Relaxed structures: InGa2B2Bi5

Biaxial strain was applied to InGa2B2Bi5 in the (0001) plane. Positive strain is tensile. Indices refer to the conventional cell of the ordered crystal (R3m). The atoms and the rest of the lattice relaxed, so that the only stress is the imposed one.

InGa2B2Bi5 (R3m), +1.2% biaxial strain in the (0001) plane, relaxed in r2SCAN (VASP):
{"group": "R3m", "cell": {"a": 4.331, "c": 53.844}, "sites": [["B", "3a", 0, 0, 0.0021], ["B", "3a", 0, 0, 0.1991], ["Bi", "3a", 0, 0, 0.0464], ["Bi", "3a", 0, 0, 0.243], ["Bi", "3a", 0, 0, 0.4493], ["Bi", "3a", 0, 0, 0.6559], ["Bi", "3a", 0, 0, 0.8525], ["Ga", "3a", 0, 0, 0.3985], ["Ga", "3a", 0, 0, 0.8014], ["In", "3a", 0, 0, 0.6018]]}

InGa2B2Bi5 (R3m), +1.2% biaxial strain in the (0001) plane, relaxed in PBEsol (Quantum ESPRESSO):
{"group": "R3m", "cell": {"a": 4.293, "c": 53.874}, "sites": [["B", "3a", 0, 0, 0.801], ["B", "3a", 0, 0, 0.9981], ["Bi", "3a", 0, 0, 0.1473], ["Bi", "3a", 0, 0, 0.344], ["Bi", "3a", 0, 0, 0.5508], ["Bi", "3a", 0, 0, 0.7573], ["Bi", "3a", 0, 0, 0.9541], ["Ga", "3a", 0, 0, 0.1982], ["Ga", "3a", 0, 0, 0.6013], ["In", "3a", 0, 0, 0.398]]}

InGa2B2Bi5 (R3m), +2.4% biaxial strain in the (0001) plane, relaxed in r2SCAN (VASP):
{"group": "R3m", "cell": {"a": 4.383, "c": 53.483}, "sites": [["B", "3a", 0, 0, 0.8009], ["B", "3a", 0, 0, 0.998], ["Bi", "3a", 0, 0, 0.1474], ["Bi", "3a", 0, 0, 0.344], ["Bi", "3a", 0, 0, 0.5505], ["Bi", "3a", 0, 0, 0.7567], ["Bi", "3a", 0, 0, 0.9534], ["Ga", "3a", 0, 0, 0.1989], ["Ga", "3a", 0, 0, 0.6017], ["In", "3a", 0, 0, 0.3985]]}

InGa2B2Bi5 (R3m), +2.4% biaxial strain in the (0001) plane, relaxed in PBEsol (Quantum ESPRESSO):
{"group": "R3m", "cell": {"a": 4.344, "c": 53.483}, "sites": [["B", "3a", 0, 0, 0.0018], ["B", "3a", 0, 0, 0.199], ["Bi", "3a", 0, 0, 0.0461], ["Bi", "3a", 0, 0, 0.243], ["Bi", "3a", 0, 0, 0.4494], ["Bi", "3a", 0, 0, 0.6561], ["Bi", "3a", 0, 0, 0.8528], ["Ga", "3a", 0, 0, 0.3984], ["Ga", "3a", 0, 0, 0.8015], ["In", "3a", 0, 0, 0.6018]]}

InGa2B2Bi5 (R3m), +3.6% biaxial strain in the (0001) plane, relaxed in r2SCAN (VASP):
{"group": "R3m", "cell": {"a": 4.434, "c": 53.132}, "sites": [["B", "3a", 0, 0, 0.8009], ["B", "3a", 0, 0, 0.9981], ["Bi", "3a", 0, 0, 0.1473], ["Bi", "3a", 0, 0, 0.344], ["Bi", "3a", 0, 0, 0.5503], ["Bi", "3a", 0, 0, 0.7564], ["Bi", "3a", 0, 0, 0.9532], ["Ga", "3a", 0, 0, 0.1991], ["Ga", "3a", 0, 0, 0.6019], ["In", "3a", 0, 0, 0.3988]]}

InGa2B2Bi5 (R3m), +3.6% biaxial strain in the (0001) plane, relaxed in PBEsol (Quantum ESPRESSO):
{"group": "R3m", "cell": {"a": 4.395, "c": 53.099}, "sites": [["B", "3a", 0, 0, 0.0017], ["B", "3a", 0, 0, 0.199], ["Bi", "3a", 0, 0, 0.0463], ["Bi", "3a", 0, 0, 0.2433], ["Bi", "3a", 0, 0, 0.4496], ["Bi", "3a", 0, 0, 0.6563], ["Bi", "3a", 0, 0, 0.8529], ["Ga", "3a", 0, 0, 0.3982], ["Ga", "3a", 0, 0, 0.8012], ["In", "3a", 0, 0, 0.6016]]}

InGa2B2Bi5 (R3m), +3.6% biaxial strain in the (0001) plane, other dimensions held, relaxed in r2SCAN (VASP):
{"group": "R3m", "cell": {"a": 4.434, "c": 54.223}, "sites": [["B", "3a", 0, 0, 0.8006], ["B", "3a", 0, 0, 0.9978], ["Bi", "3a", 0, 0, 0.1474], ["Bi", "3a", 0, 0, 0.3441], ["Bi", "3a", 0, 0, 0.5506], ["Bi", "3a", 0, 0, 0.7567], ["Bi", "3a", 0, 0, 0.9535], ["Ga", "3a", 0, 0, 0.1989], ["Ga", "3a", 0, 0, 0.6017], ["In", "3a", 0, 0, 0.3987]]}

InGa2B2Bi5 (R3m), +3.6% biaxial strain in the (0001) plane, other dimensions held, relaxed in PBEsol (Quantum ESPRESSO):
{"group": "R3m", "cell": {"a": 4.395, "c": 54.277}, "sites": [["B", "3a", 0, 0, 0.002], ["B", "3a", 0, 0, 0.1993], ["Bi", "3a", 0, 0, 0.046], ["Bi", "3a", 0, 0, 0.243], ["Bi", "3a", 0, 0, 0.4493], ["Bi", "3a", 0, 0, 0.656], ["Bi", "3a", 0, 0, 0.8528], ["Ga", "3a", 0, 0, 0.3984], ["Ga", "3a", 0, 0, 0.8014], ["In", "3a", 0, 0, 0.6016]]}
